Relaxed structures: WMo2S3Se3

In a sheet of WMo2S3Se3, a fraction x of the Mo atoms was replaced by Re. Every composition used one cell of 9 atoms with 2 of these sites, and the atoms and the in-plane lattice relaxed.

A sheet of WMo2S3Se3, relaxed in PBEsol (GPAW):
9
Lattice="8.471 -0.0002 0 -0.6055 3.1452 0 0 0 16.4062" pbc="T T F"
Se 1.79 0.345 6.544
Se 4.254 2.45 6.508
S 7.267 1.399 6.689
Mo 5.459 1.051 8.215
Mo 2.439 2.1 8.217
W 7.832 3.138 8.243
S 4.251 2.449 9.734
S 7.24 1.394 9.787
Se 1.821 0.351 9.914

A sheet of WReMoS3Se3, relaxed in PBEsol (GPAW):
9
Lattice="8.5838 0.0291 0 -0.6026 3.1306 0 0 0 16.4208" pbc="T T F"
Se 4.331 2.457 6.48
Se 1.811 0.349 6.634
S 7.343 1.414 6.668
Mo 5.554 1.069 8.212
Re 2.605 2.125 8.221
W 7.835 3.131 8.246
Se 1.841 0.354 9.828
S 7.308 1.407 9.807
S 4.34 2.459 9.75

A sheet of WRe2S3Se3, relaxed in PBEsol (GPAW):
9
Lattice="8.7868 0.1144 0 -0.5855 3.0415 0 0 0 16.4116" pbc="T T F"
Se 1.822 0.351 6.502
S 7.6 1.463 6.616
Se 4.39 2.422 6.675
Re 5.941 1.144 8.225
Re 2.364 2.032 8.213
W 8.192 3.154 8.236
S 4.385 2.421 9.544
Se 1.848 0.356 9.942
S 7.589 1.461 9.85
